CsZnBr3 (C2/m)

The starting structure is a calculated one from the Open Quantum Materials Database.

Method
The geometry is from HSE06 (VASP, 450 eV cutoff) under symmetry constraints. Values from r2SCAN (VASP) and the machine-learned potential PET-MAD-S 1.6 follow a separate relaxation.

Computing times, on virtual CPUs of a shared Intel Xeon server
Method | k-points | One run
HSE06 (VASP) | 2×2×3 | 4.6 min on 6 CPUs
r2SCAN (VASP) | 3×3×4 | 3.2 min on 6 CPUs
HSEsol (VASP) | 2×2×2 | 4.8 min on 2 CPUs
PET-MAD-S 1.6 | n/a | under 1 s on 1 CPU
One run is the wall time to compute the 10-atom cell from scratch, at fixed geometry with those k-points, plus any analysis of its bands, orbitals and charges, which differs between methods. Semilocal runs correct the energies, forces and stresses of HSE06 (VASP) for a coarse k-mesh, and a single run's time leaves them out.

The formation energy's elemental references include the Br2 molecule. The HSE06 k-mesh is coarse, which can put its gap about 0.05 eV off.

Structure
The crystal is monoclinic (C2/m). Its primitive cell in POSCAR format:
CsZnBr3
1.0
6.3715 -5.1442 -0.071
6.3715 5.1442 -0.071
-0.1143 0 5.8862
Zn Br Cs
2 6 2
Direct
0.6628 0.3372 0
0.3372 0.6628 0
0.3991 0.3991 0.2166
0.6009 0.6009 0.7834
0.9064 0.3296 0.2304
0.0936 0.6704 0.7696
0.6704 0.0936 0.7696
0.3296 0.9064 0.2304
0.1872 0.1872 0.7381
0.8128 0.8128 0.2619

Zn has 4 Br at 2.38 to 2.49 Å.

Properties
Property | HSE06 | r2SCAN | PET-MAD-S 1.6
Band gap (eV) | 5.06 | 4.36 | n/a
Formation energy (eV/atom) | −1.503 | −1.606 | −1.617
Volume per atom (Å³) | 38.58 | 36.30 | 36.26
Bulk modulus (GPa) | n/a | n/a | 11
Harmonic-mean electron mass (m_e) | n/a | 0.384 | n/a
Harmonic-mean hole mass (m_e) | n/a | 1.30 | n/a

In HSE06 the gap is direct; the valence edge is mainly Br p; the conduction edge is mainly Zn s and Br s. Local-orbital LDA in the program SIESTA disagrees on the volume per atom, giving 31.17 Å³.

Stability
At 0 K, PBEsol in the program GPAW finds no imaginary vibration at the zone centre.